Au6In2SnSb (P-6m2)

This crystal was modelled from Ni6In2SnSb (P-6m2; itself made from Ni3InSb by substitution) by replacing Ni by Au.

Structure relaxed by r2SCAN in the program VASP. Also run on that structure: the hybrid HSE06 (VASP). Relaxed separately: PBEsol (VASP) and the machine-learned potential PET-OMat-S.

Computing times, on virtual CPUs of a shared Intel Xeon server
Method | k-points | One run
r2SCAN (VASP) | 10×10×3 | 2.2 min on 12 CPUs
PBEsol (VASP) | 10×10×3 | 2.5 min on 2 CPUs
SCAN (VASP) | 10×10×3 | 8.2 min on 4 CPUs
r2SCAN-L (VASP) | 10×10×3 | 4.3 min on 6 CPUs
HSE06 (VASP) | 10×10×4 | 99 min on 16 CPUs
PET-OMat-S | n/a | under 1 s on 1 CPU
One run is the wall time to compute the 10-atom cell from scratch, at fixed geometry with those k-points, plus any analysis of its bands, orbitals and charges, which differs between methods. HSE06 (VASP) takes its exact exchange from every second k-point along each axis.

A machine-learned potential finds that this structure, once disturbed, distorts and gains at least 52 meV per atom. HSE06 tends to make a metal's bands too wide and its moments too large, so a GGA is often nearer to measurement. The density of states is a broadened average over interpolated bands, and can be 20% or more from the value at the Fermi level itself.

The crystal is hexagonal (P-6m2). Its primitive cell in POSCAR format:
Au6In2SnSb
1.0
4.7429 0 0
-2.3715 4.1075 0
0 0 11.297
Au In Sn Sb
6 2 1 1
Direct
0.3333 0.6667 0.1329
0.3333 0.6667 0.8671
0 0 0
0.3333 0.6667 0.6277
0.3333 0.6667 0.3723
0 0 0.5
0 0 0.7499
0 0 0.2501
0.6667 0.3333 0.5
0.6667 0.3333 0

At 0 K, PET-OMat-S finds it unstable, with imaginary vibration at the zone centre (down to 40i cm⁻¹).

Method | Formation energy (eV/atom) | Volume per atom (Å³) | Density of states at E_F (states/eV per atom)
r2SCAN | −0.002 | 22.01 | 0.45
HSE06 | n/a | n/a | 0.38
PBEsol | −0.022 | 21.40 | 0.46
PET-OMat-S | −0.046 | 22.82 | n/a

It has no band gap in r2SCAN. It has none in HSE06 either.